Relaxed structures: BeFeCoSi

Films of BeFeCoSi with (110) faces were cut to different thicknesses. Each has the bulk's composition, and bare surfaces. The in-plane lattice was held at the bulk's, and all atoms relaxed.

The (110) surface of BeFeCoSi (F-43m), 3.8 Å film, relaxed in PBEsol (Quantum ESPRESSO) (doubtful):
8
Lattice="5.3141 0 0 0 3.7576 0 0 0 14.8798" pbc="T T F"
Si 2.649 1.879 6.442
Co 1.286 0 6.535
Fe 4.022 0 6.514
Be 0.014 1.879 6.58
Be 2.671 0 8.3
Co 3.943 1.879 8.345
Si 5.306 0 8.437
Fe 1.365 1.879 8.366

The (110) surface of BeFeCoSi (F-43m), 5.6 Å film, relaxed in PBEsol (Quantum ESPRESSO) (doubtful):
12
Lattice="5.3141 0 0 0 3.7576 0 0 0 16.7595" pbc="T T F"
Fe 3.995 0 6.513
Be 0.012 1.879 6.545
Si 2.651 1.879 6.46
Co 1.313 0 6.563
Be 2.687 0 8.38
Si 5.289 0 8.38
Fe 1.342 1.879 8.38
Co 3.965 1.879 8.38
Co 1.313 0 10.197
Fe 3.995 0 10.247
Be 0.012 1.879 10.215
Si 2.651 1.879 10.3

The (110) surface of BeFeCoSi (F-43m), 7.5 Å film, relaxed in PBEsol (Quantum ESPRESSO) (doubtful):
16
Lattice="5.3141 0 0 0 3.7576 0 0 0 18.6393" pbc="T T F"
Co 1.311 0 6.541
Fe 4.007 0 6.502
Si 2.662 1.879 6.475
Be 0.001 1.879 6.558
Be 2.671 0 8.357
Si 5.299 0 8.369
Fe 1.334 1.879 8.394
Co 3.97 1.879 8.409
Co 1.313 0 10.231
Fe 3.991 0 10.245
Be 0.014 1.879 10.282
Si 2.642 1.879 10.271
Be 2.658 0 12.081
Fe 1.35 1.879 12.138
Co 3.968 1.879 12.098
Si 0.005 0 12.164

The (110) surface of BeFeCoSi (F-43m), 9.4 Å film, relaxed in PBEsol (Quantum ESPRESSO) (doubtful):
20
Lattice="5.3141 0 0 0 3.7576 0 0 0 20.5191" pbc="T T F"
Co 1.31 0 6.543
Fe 4.01 0 6.503
Si 2.661 1.879 6.473
Be 0.006 1.879 6.55
Be 2.668 0 8.364
Si 5.304 0 8.385
Fe 1.333 1.879 8.386
Co 3.975 1.879 8.398
Co 1.324 0 10.26
Fe 3.978 0 10.26
Si 2.646 1.879 10.26
Be 5.313 1.879 10.26
Si 5.304 0 12.134
Fe 1.333 1.879 12.133
Co 3.975 1.879 12.121
Be 2.668 0 12.156
Co 1.31 0 13.976
Fe 4.01 0 14.016
Be 0.006 1.879 13.969
Si 2.661 1.879 14.046
